Relaxed structures: Ca2MgPtPd

Films of Ca2MgPtPd with (100) faces were cut to different thicknesses. Each has the bulk's composition, and bare surfaces. Indices refer to the conventional cell of the ordered crystal (Imm2). The in-plane lattice was held at the bulk's, and all atoms relaxed.

The (100) surface of Ca2MgPtPd (Imm2), 4.3 Å film, relaxed in PBE (VASP):
10
Lattice="5.9082 0 0 0 8.8716 0 0 0 15.1712" pbc="T T F"
Mg 2.946 4.436 5.921
Ca 5.905 2.29 6.413
Ca 5.905 6.582 6.413
Pd 1.608 0 7.236
Pt 4.314 0 7.258
Pt 1.36 4.436 7.913
Pd 4.562 4.436 7.936
Ca 2.951 2.146 8.758
Ca 2.951 6.725 8.758
Mg 5.9 0 9.251

The (100) surface of Ca2MgPtPd (Imm2), 6.5 Å film, relaxed in PBE (VASP):
15
Lattice="5.9082 0 0 0 8.8716 0 0 0 17.3423" pbc="T T F"
Ca 5.899 2.504 6.499
Ca 5.899 6.368 6.499
Pd 1.607 0 6.597
Mg 2.918 4.436 6.556
Pt 4.342 0 6.651
Mg 0.031 0 8.671
Ca 2.972 1.739 8.671
Pt 1.321 4.436 8.671
Pd 4.546 4.436 8.671
Ca 2.972 7.132 8.671
Pd 1.607 0 10.746
Pt 4.342 0 10.692
Ca 5.899 2.504 10.844
Mg 2.918 4.436 10.787
Ca 5.899 6.368 10.844

The (100) surface of Ca2MgPtPd (Imm2), 8.7 Å film, relaxed in PBE (VASP):
20
Lattice="5.9082 0 0 0 8.8716 0 0 0 19.5135" pbc="T T F"
Mg 2.941 4.436 6.419
Ca 5.903 2.449 6.517
Ca 5.903 6.423 6.517
Pd 1.589 0 6.752
Pt 4.329 0 6.793
Pt 1.35 4.436 8.48
Pd 4.561 4.436 8.486
Ca 2.965 1.757 8.697
Ca 2.965 7.115 8.697
Mg 5.897 0 8.858
Mg 2.943 4.436 10.655
Ca 0.01 2.679 10.817
Ca 0.01 6.193 10.817
Pd 1.607 0 11.027
Pt 4.304 0 11.033
Pt 1.375 4.436 12.721
Pd 4.543 4.436 12.762
Ca 2.949 1.987 12.997
Ca 2.949 6.884 12.997
Mg 5.896 0 13.095
